Relaxed structures: Mo2RuCu

In Mo2RuCu, one Mo atom in 16 (next to 2 Cu, 8 Mo and 4 Ru) was replaced by Mn or Pb. All runs used one cell of 32 atoms, in which the atoms and the lattice relaxed.

Mn substituting for Mo (next to 2 Cu, 8 Mo and 4 Ru) in Mo2RuCu (P4mm), 1 in 16, spin-polarized, relaxed in PBEsol:
{"group": "I4mm", "cell": {"a": 8.915, "c": 11.153}, "sites": [["Cu", "2a", 0, 0, 0.062], ["Cu", "2a", 0, 0, 0.5624], ["Cu", "4b", 0, 0.5, 0.0609], ["Cu", "8c", 0.2499, 0.2499, 0.0616], ["Mn", "2a", 0, 0, 0.3168], ["Mo", "2a", 0, 0, 0.8142], ["Mo", "4b", 0, 0.5, 0.3138], ["Mo", "8c", 0.2475, 0.2475, 0.3145], ["Mo", "8d", 0, 0.2487, 0.1812], ["Mo", "8d", 0, 0.25, 0.6798], ["Ru", "8d", 0, 0.2472, 0.4432], ["Ru", "8d", 0, 0.2498, 0.9434]]}

Pb substituting for Mo (next to 2 Cu, 8 Mo and 4 Ru) in Mo2RuCu (P4mm), 1 in 16, relaxed in PBEsol:
{"group": "I4mm", "cell": {"a": 8.965, "c": 11.277}, "sites": [["Cu", "2a", 0, 0, 0.0521], ["Cu", "2a", 0, 0, 0.5653], ["Cu", "4b", 0, 0.5, 0.0682], ["Cu", "8c", 0.2493, 0.2493, 0.0601], ["Mo", "2a", 0, 0, 0.8168], ["Mo", "4b", 0, 0.5, 0.3065], ["Mo", "8c", 0.2485, 0.2485, 0.3127], ["Mo", "8d", 0, 0.2487, 0.6788], ["Mo", "8d", 0, 0.2532, 0.1767], ["Pb", "2a", 0, 0, 0.3286], ["Ru", "8d", 0, 0.2566, 0.9432], ["Ru", "8d", 0, 0.2675, 0.4503]]}
